Monoclinic BaSrTl4Te4 from first principles

BaSrTl4Te4 was modelled from BaTl2S2 (R-3m) by replacing 50% of the Ba by Sr in an ordered pattern, then replacing S by Te.

Our DFT code relaxed the cell in r2SCAN+rVV10, with our DFT code's soft PAW datasets, plane waves to 500 eV, Gaussian smearing of 0.02 eV. That geometry also served for the hybrid HSE06 (our DFT code). A copy was also relaxed with rVV10 (our DFT code).

Computing times, on virtual CPUs of a shared AMD EPYC server
Method | k-points | One run
r2SCAN+rVV10 (our DFT code) | 6×3×3 | 51 s on 2 CPUs
r2SCAN+rVV10 (VASP) | 6×3×3 | not given
rVV10 (our DFT code) | 6×3×3 | 67 s on 1 CPU
r2SCAN (VASP) | 6×3×3 | not given
revM06 (VASP) | 3×2×2 | not given
HSE06 (our DFT code) | 3×2×2 | 82 s on 1 CPU
One run is the wall time to compute the 10-atom cell from scratch, at fixed geometry with those k-points, plus any analysis of its bands, orbitals and charges, which differs between methods. Semilocal runs correct the energies, forces and stresses of HSE06 (our DFT code) for a coarse k-mesh, and a single run's time leaves them out.

Spin-orbit coupling is left out of the properties listed below, though the crystal holds Te and Tl. The HSE06 k-mesh is coarse, which can put its gap about 0.05 eV off.

The crystal is monoclinic (P2/m). Its primitive cell in JSON:
{"lattice_angstrom": [[4.7883, 0.0, 0.0], [0.0, -8.2975, 0.0005], [0.0, 2.7657, -9.3336]], "species": ["Te", "Te", "Te", "Te", "Sr", "Ba", "Tl", "Tl", "Tl", "Tl"], "fractional": [[0.5, 0.0885, 0.7908], [0.0, 0.6028, 0.7833], [0.5, 0.9115, 0.2092], [0.0, 0.3972, 0.2167], [0.0, 0.0, 0.0], [0.5, 0.5, 0.0], [0.0, 0.7979, 0.389], [0.5, 0.2977, 0.3979], [0.0, 0.2021, 0.611], [0.5, 0.7023, 0.6021]]}

At 0 K, rVV10 finds no imaginary vibration at the zone centre.

Band gap (eV): r2SCAN+rVV10 gives 1.35, HSE06 gives 1.54, rVV10 gives 1.09
Formation energy (eV/atom): r2SCAN+rVV10 gives −1.011, rVV10 gives −0.868
Volume per atom (Å³): r2SCAN+rVV10 gives 37.08, rVV10 gives 38.57
Bulk modulus (GPa): rVV10 gives 25

In r2SCAN+rVV10 the gap is indirect; the valence edge is mainly Te p and Tl s. revM06 typically makes a semiconductor's gap 1.3 eV too wide. The hybrid revM06 in the program VASP disagrees on the band gap, giving 2.85 eV.